Crystal record: BaCoAlF7 (C2/c)

The starting structure is that of BaCuInF7 (C2/c), with Cu replaced by Co, and In replaced by Al.

VASP relaxed the atoms and the lattice in PBE+U, with PBE PAW potentials (F, Al, Co, Ba_sv_GW), a 520 eV cutoff, Gaussian smearing of 0.05 eV, U = 3.32 eV on Co d and 4×4×4 k-points along the computed cell's own vectors. r2SCAN was run once at that geometry, with no U, from the same starting spins. The spins are collinear and spin–orbit coupling is left out, so no moment has an orbital part. An atom's moment is the part within a sphere round it, so the atoms' moments needn't add up to the cell's. In a test, such moments on V to Ni lay typically 0.2 to 0.4 μB from measured ordered moments. In a test, a search of spin orders like the one below ended with antiparallel spins for three in four known antiferromagnets, and with parallel ones for seven in eight ferromagnets.

Computing times, on virtual CPUs of a shared Intel Xeon server
Method | k-points | Work | Runs | Total CPU time
PBE+U (VASP) | 4×4×4 | 1 cell of 20 atoms, relaxed | 3 | 4.2 h
r2SCAN (VASP) | 4×4×4 | 1 cell of 20 atoms, fixed geometry | 1 | 3.1 h
A total includes any relaxation, mostly from another method's geometry, and further runs for band edges, spin states, other properties or references, whose cells and meshes can differ.

The PBE+U formation energy is against the pure elements, each relaxed by the same method but with no U on Co. It includes the fitted corrections of Wang et al. (2021) that the Materials Project uses: −0.462 eV for each F and −1.638 eV for each Co. In a test on known compounds, such values lay typically 0.05 eV per atom from measured enthalpies, and over 0.18 in one case of ten. It doesn't show whether the crystal is stable against other compounds.

The crystal is monoclinic (C2/c). Its 20-atom cell in JSON:
{"lattice_angstrom": [[4.7046, -4.7038, 0.1714], [4.7046, 4.7038, 0.1714], [-4.1811, 0.0, 6.0859]], "species": ["F", "F", "F", "F", "F", "F", "F", "F", "F", "F", "F", "F", "F", "F", "Al", "Al", "Co", "Co", "Ba", "Ba"], "fractional": [[0.2961, 0.0429, 0.1559], [0.0429, 0.2961, 0.6559], [0.7039, 0.9571, 0.8441], [0.9571, 0.7039, 0.3441], [0.9386, 0.0614, 0.25], [0.0614, 0.9386, 0.75], [0.4969, 0.7059, 0.979], [0.5031, 0.2941, 0.021], [0.7059, 0.4969, 0.479], [0.7154, 0.9896, 0.4538], [0.9896, 0.7154, 0.9538], [0.0104, 0.2846, 0.0462], [0.2941, 0.5031, 0.521], [0.2846, 0.0104, 0.5462], [0.0, 0.0, 0.5], [0.0, 0.0, 0.0], [0.5, 0.0, 0.0], [0.0, 0.5, 0.5], [0.6362, 0.3638, 0.75], [0.3638, 0.6362, 0.25]]}

Spin moments in μB, in the same order of atoms:
PBE+U: 0.03 0.03 0.03 0.03 0.01 0.01 0.04 0.04 0.04 0.00 0.00 0.00 0.04 0.00 0.00 0.00 2.78 2.78 0.00 0.00
r2SCAN: 0.04 0.04 0.04 0.04 0.01 0.01 0.05 0.05 0.05 0.00 0.00 0.00 0.05 0.00 0.00 0.00 2.75 2.75 0.00 0.00

Property | Method and value
Net spin moment of the 20-atom cell | PBE+U gives 6.00 μB, r2SCAN gives 6.00 μB
Formation energy | PBE+U gives −3.512 eV/atom
Volume | PBE+U gives 13.81 Å³ per atom

In PBE+U the state given has parallel spins, and a gap at the computed k-points. Its spins started with sizes of 4 μB on Co. The crystal was first relaxed from a start with parallel spins, and one other pattern of signs was then tried at that geometry. The first state is the one given. The other had antiparallel spins that cancel, and lay within 1 meV per atom of Co of it, above or below. So small a difference leaves the true order open. The relaxation kept the symmetry of the atoms and their starting spins. Any distortions of under 0.02 Å were then averaged out.